Monoclinic Cs2LiAgThO4 from first principles

This crystal was built from Rb2Li2ThO4 (C2/m) by replacing 50% of the Li by Ag in an ordered pattern, then replacing Rb by Cs.

We optimised the atoms and lattice with plane-wave HSE06 in our DFT code, keeping the symmetry. For comparison we relaxed it with r2SCAN (our DFT code) and the machine-learned potential MACE-MPA-0.

Computing times, on virtual CPUs of a shared AMD EPYC server
Method | k-points | One run
HSE06 (our DFT code) | 4×4×2 | 81 s on 1 CPU
r2SCAN (our DFT code) | 7×7×4 | 1.9 min on 1 CPU
r2SCAN+D4 (our DFT code) | 7×7×4 | 2.8 min on 2 CPUs
mTASK (VASP) | 7×7×4 | not given
MACE-MPA-0 | n/a | under 1 s on 1 CPU
One run is the wall time to compute the 9-atom cell from scratch, at fixed geometry with those k-points, plus any analysis of its bands, orbitals and charges, which differs between methods. Semilocal runs correct the energies, forces and stresses of HSE06 (our DFT code) for a coarse k-mesh, and a single run's time leaves them out.

Spin-orbit coupling is left out of the properties listed below, though the crystal holds Th. The HSE06 k-mesh is coarse, which can put its gap about 0.05 eV off.

data_Cs2LiAgThO4
_symmetry_space_group_name_H-M 'Cm'
_symmetry_Int_Tables_number 8
_cell_length_a 13.303
_cell_length_b 3.745
_cell_length_c 8.399
_cell_angle_alpha 90
_cell_angle_beta 123.37
_cell_angle_gamma 90
loop_
_atom_site_label
_atom_site_fract_x
_atom_site_fract_y
_atom_site_fract_z
Ag1 0.3688 0 0.1354
Li1 0.6852 0 0.9559
O1 0.1988 0 0.0868
O2 0.7999 0 0.8515
O3 0.5383 0 0.178
O4 0.4998 0 0.7978
Cs1 0.1206 0 0.6061
Cs2 0.7927 0 0.4222
Th1 0.9959 0 0.9663

Li has 4 O at 2.06 to 2.14 Å; Th has 6 O at 2.23 to 2.43 Å.

Property | HSE06 | r2SCAN | MACE-MPA-0
Band gap (eV) | 3.74 | 2.97 | n/a
Formation energy (eV/atom) | −1.982 | −2.147 | −2.070
Volume per atom (Å³) | 19.41 | 19.12 | 20.31
Bulk modulus (GPa) | n/a | n/a | 37
Harmonic-mean electron mass (m_e) | n/a | 0.720 | n/a
Shear modulus (GPa) | n/a | n/a | 15

In HSE06 the gap is indirect. mTASK in the program VASP disagrees on the harmonic-mean electron mass, giving 1.249 m_e.

At 0 K, HSE06 finds no imaginary vibration at the zone centre.